Relaxed structures: NiFe

In NiFe at 7.5 GPa, every Ni atom was replaced by Co, Pd or Pt. Each began in the structure of NiFe, and the atoms and the lattice relaxed at 7.5 GPa within its symmetry.

CoFe (Pm-3m), at 7.5 GPa, spin-polarized, relaxed in PBE (GPAW):
{"group": "Pm-3m", "cell": {"a": 2.817}, "sites": [["Co", "1b", 0.5, 0.5, 0.5], ["Fe", "1a", 0, 0, 0]]}

PdFe (Pm-3m), at 7.5 GPa, spin-polarized, relaxed in PBE (GPAW):
{"group": "Pm-3m", "cell": {"a": 3.009}, "sites": [["Fe", "1a", 0, 0, 0], ["Pd", "1b", 0.5, 0.5, 0.5]]}

PtFe (Pm-3m), at 7.5 GPa, spin-polarized, relaxed in PBE (GPAW):
{"group": "Pm-3m", "cell": {"a": 3.025}, "sites": [["Fe", "1a", 0, 0, 0], ["Pt", "1b", 0.5, 0.5, 0.5]]}
